Crystal record: HfMoSi (P3m1)

This crystal was derived from HfMoC (P3m1; itself made from Ta2C by substitution) by replacing C by Si.

PBEsol: plane-wave DFT (GPAW), gave the structure
PET-OMAD-S: machine-learned potential, relaxed for itself

Computing times, on virtual CPUs of a shared server
Method | k-points | One run
PBEsol (GPAW) | 12×12×7 | 84 s on 2 CPUs
r2SCAN (Quantum ESPRESSO) | 12×12×7 | not given
PET-OMAD-S | n/a | under 1 s on 1 CPU
One run is the wall time to compute the 3-atom cell from scratch, at fixed geometry with those k-points, plus any analysis of its bands, orbitals and charges, which differs between methods.

The plasma energy is the unscreened one, from the bands' slopes on the Fermi surface, which was sampled on a fine grid of its own, and not on the k-mesh. It is not the plasmon's energy, which is shifted by transitions between bands. Among metals that have been measured, Drude fits to optical data mostly come within 10% of such values for simple and noble metals. They are up to about 40% lower for transition metals and their compounds, and lower still for strongly correlated ones. The mean over directions is a root mean square. Spin-orbit coupling can matter with Hf: in tests on metals with 5d elements, it lowered the plasma energy by 5% typically and 17% at most. The product ρλ of resistivity and mean free path follows from the Fermi surface alone, which was sampled on a fine grid of its own, and not on the k-mesh. It assumes one mean free path λ for all electrons, and gives neither ρ nor λ by itself. The smaller it is, the less resistivity a thin film's or wire's surfaces add. As a guide to real films it is rough: among metals that have been measured, fits to resistivity against thickness match it for some, and are larger for most, at times tenfold. The mean over directions is a harmonic one, and can be far from the value in any one direction: here the values in the basal plane and along c differ by a factor of up to 2.3. Spin-orbit coupling can matter with Hf: in tests on W and Pt, it raised ρλ by 10 to 25%.

The crystal is trigonal (P3m1). Its primitive cell in POSCAR format:
HfMoSi
1.0
3.2913 0 0
-1.6456 2.8503 0
0 0 5.5602
Si Mo Hf
1 1 1
Direct
0 0 0.0216
0.3333 0.6667 0.3003
0.6667 0.3333 0.6781

At 0 K, PET-OMAD-S finds no imaginary vibration in a supercell of 12 atoms.

Property | PBEsol | PET-OMAD-S
Formation energy (eV/atom) | −0.114 | −0.093
Volume per atom (Å³) | 17.39 | 17.37
Drude plasma energy (mean over directions), in eV | 4.22 | n/a
Resistivity times mean free path, ρλ (mean over directions), in 10⁻¹⁶ Ω m² | 13.6 | n/a

It has no band gap in PBEsol, and the states at the Fermi level are mainly Mo d and Hf d.